Relaxed structures: SrO

The crystal structure of SrO was changed from rocksalt to P63/mmc, Pm-3m or wurtzite. The composition was held, and the atoms and the lattice relaxed within each structure's symmetry.

SrO (Fm-3m), relaxed in r2SCAN0 (VASP):
{"group": "Fm-3m", "cell": {"a": 5.148}, "sites": [["O", "4b", 0, 0, 0.5], ["Sr", "4a", 0, 0, 0]]}

SrO (P63/mmc), started as P63/mmc, relaxed in r2SCAN (VASP):
{"group": "P6_3/mmc", "cell": {"a": 4.28, "c": 5.153}, "sites": [["O", "2d", "1/3", "2/3", 0.75], ["Sr", "2c", "1/3", "2/3", 0.25]]}

SrO (P63/mmc), started as P63/mmc, relaxed in r2SCAN0 (VASP):
{"group": "P6_3/mmc", "cell": {"a": 4.258, "c": 5.119}, "sites": [["O", "2d", "1/3", "2/3", 0.75], ["Sr", "2c", "1/3", "2/3", 0.25]]}

SrO (Pm-3m), unstable to distortion according to a learned potential, relaxed in N12 (VASP):
{"group": "Pm-3m", "cell": {"a": 3.086}, "sites": [["O", "1b", 0.5, 0.5, 0.5], ["Sr", "1a", 0, 0, 0]]}

SrO (Pm-3m), unstable to distortion according to a learned potential, relaxed in LDA (VASP):
{"group": "Pm-3m", "cell": {"a": 3.051}, "sites": [["O", "1b", 0.5, 0.5, 0.5], ["Sr", "1a", 0, 0, 0]]}

SrO (Pm-3m), unstable to distortion according to a learned potential, relaxed in r2SCAN0 (VASP):
{"group": "Pm-3m", "cell": {"a": 3.092}, "sites": [["O", "1b", 0.5, 0.5, 0.5], ["Sr", "1a", 0, 0, 0]]}
